Relaxed structures: TaRu2In

In TaRu2In, every Ru atom was replaced by Fe, Co, Ni or Os. Each began in the structure of TaRu2In, and the atoms and the lattice relaxed within its symmetry.

TaRu2In (Fm-3m), relaxed in r2SCAN+rVV10 (our DFT code):
{"group": "Fm-3m", "cell": {"a": 6.31}, "sites": [["In", "4b", 0, 0, 0.5], ["Ru", "8c", 0.25, 0.25, 0.25], ["Ta", "4a", 0, 0, 0]]}

TaFe2In (Fm-3m), relaxed in PBEsol (our DFT code):
{"group": "Fm-3m", "cell": {"a": 6.047}, "sites": [["Fe", "8c", 0.25, 0.25, 0.25], ["In", "4b", 0, 0, 0.5], ["Ta", "4a", 0, 0, 0]]}

TaFe2In (Fm-3m), relaxed in LDA (VASP):
{"group": "Fm-3m", "cell": {"a": 6.001}, "sites": [["Fe", "8c", 0.25, 0.25, 0.25], ["In", "4b", 0, 0, 0.5], ["Ta", "4a", 0, 0, 0]]}

TaFe2In (Fm-3m), relaxed in r2SCAN+rVV10 (our DFT code):
{"group": "Fm-3m", "cell": {"a": 6.057}, "sites": [["Fe", "8c", 0.25, 0.25, 0.25], ["In", "4b", 0, 0, 0.5], ["Ta", "4a", 0, 0, 0]]}

TaFe2In (Fm-3m), relaxed in HSE06 (our DFT code):
{"group": "Fm-3m", "cell": {"a": 6.062}, "sites": [["Fe", "8c", 0.25, 0.25, 0.25], ["In", "4b", 0, 0, 0.5], ["Ta", "4a", 0, 0, 0]]}

TaFe2In (Fm-3m), relaxed in HSE12s (our DFT code):
{"group": "Fm-3m", "cell": {"a": 6.065}, "sites": [["Fe", "8c", 0.25, 0.25, 0.25], ["In", "4b", 0, 0, 0.5], ["Ta", "4a", 0, 0, 0]]}

TaCo2In (Fm-3m), spin-polarized, relaxed in LDA (VASP) (doubtful):
{"group": "Fm-3m", "cell": {"a": 6.018}, "sites": [["Co", "8c", 0.25, 0.25, 0.25], ["In", "4b", 0, 0, 0.5], ["Ta", "4a", 0, 0, 0]]}

TaCo2In (Fm-3m), spin-polarized, relaxed in r2SCAN+rVV10 (our DFT code):
{"group": "Fm-3m", "cell": {"a": 6.103}, "sites": [["Co", "8c", 0.25, 0.25, 0.25], ["In", "4b", 0, 0, 0.5], ["Ta", "4a", 0, 0, 0]]}

TaCo2In (Fm-3m), spin-polarized, relaxed in HSE06 (our DFT code):
{"group": "Fm-3m", "cell": {"a": 6.177}, "sites": [["Co", "8c", 0.25, 0.25, 0.25], ["In", "4b", 0, 0, 0.5], ["Ta", "4a", 0, 0, 0]]}

TaCo2In (Fm-3m), spin-polarized, relaxed in HSE12s (our DFT code) (doubtful):
{"group": "Fm-3m", "cell": {"a": 6.262}, "sites": [["Co", "8c", 0.25, 0.25, 0.25], ["In", "4b", 0, 0, 0.5], ["Ta", "4a", 0, 0, 0]]}

TaNi2In (Fm-3m), relaxed in HSE12s (our DFT code):
{"group": "Fm-3m", "cell": {"a": 6.107}, "sites": [["In", "4b", 0, 0, 0.5], ["Ni", "8c", 0.25, 0.25, 0.25], ["Ta", "4a", 0, 0, 0]]}

TaOs2In (Fm-3m), relaxed in LDA (VASP):
{"group": "Fm-3m", "cell": {"a": 6.321}, "sites": [["In", "4b", 0, 0, 0.5], ["Os", "8c", 0.25, 0.25, 0.25], ["Ta", "4a", 0, 0, 0]]}

TaOs2In (Fm-3m), relaxed in r2SCAN+rVV10 (our DFT code):
{"group": "Fm-3m", "cell": {"a": 6.353}, "sites": [["In", "4b", 0, 0, 0.5], ["Os", "8c", 0.25, 0.25, 0.25], ["Ta", "4a", 0, 0, 0]]}

TaOs2In (Fm-3m), relaxed in HSE06 (our DFT code):
{"group": "Fm-3m", "cell": {"a": 6.355}, "sites": [["In", "4b", 0, 0, 0.5], ["Os", "8c", 0.25, 0.25, 0.25], ["Ta", "4a", 0, 0, 0]]}

TaOs2In (Fm-3m), relaxed in HSE12s (our DFT code):
{"group": "Fm-3m", "cell": {"a": 6.343}, "sites": [["In", "4b", 0, 0, 0.5], ["Os", "8c", 0.25, 0.25, 0.25], ["Ta", "4a", 0, 0, 0]]}

TaCo2In (Fm-3m), held on the lattice of TaRu2In, spin-polarized, relaxed in r2SCAN (our DFT code):
{"group": "Fm-3m", "cell": {"a": 6.329}, "sites": [["Co", "8c", 0.25, 0.25, 0.25], ["In", "4b", 0, 0, 0.5], ["Ta", "4a", 0, 0, 0]]}

TaCo2In (Fm-3m), held on the lattice of TaRu2In, spin-polarized, relaxed in PBEsol (our DFT code):
{"group": "Fm-3m", "cell": {"a": 6.299}, "sites": [["Co", "8c", 0.25, 0.25, 0.25], ["In", "4b", 0, 0, 0.5], ["Ta", "4a", 0, 0, 0]]}

TaCo2In (Fm-3m), held on the lattice of TaRu2In, spin-polarized, relaxed in LDA (VASP):
{"group": "Fm-3m", "cell": {"a": 6.265}, "sites": [["Co", "8c", 0.25, 0.25, 0.25], ["In", "4b", 0, 0, 0.5], ["Ta", "4a", 0, 0, 0]]}

TaCo2In (Fm-3m), held on the lattice of TaRu2In, spin-polarized, relaxed in r2SCAN+rVV10 (our DFT code):
{"group": "Fm-3m", "cell": {"a": 6.31}, "sites": [["Co", "8c", 0.25, 0.25, 0.25], ["In", "4b", 0, 0, 0.5], ["Ta", "4a", 0, 0, 0]]}

TaCo2In (Fm-3m), held on the lattice of TaRu2In, spin-polarized, relaxed in HSE06 (our DFT code):
{"group": "Fm-3m", "cell": {"a": 6.309}, "sites": [["Co", "8c", 0.25, 0.25, 0.25], ["In", "4b", 0, 0, 0.5], ["Ta", "4a", 0, 0, 0]]}

TaCo2In (Fm-3m), held on the lattice of TaRu2In, spin-polarized, relaxed in HSE12s (our DFT code) (doubtful):
{"group": "Fm-3m", "cell": {"a": 6.295}, "sites": [["Co", "8c", 0.25, 0.25, 0.25], ["In", "4b", 0, 0, 0.5], ["Ta", "4a", 0, 0, 0]]}
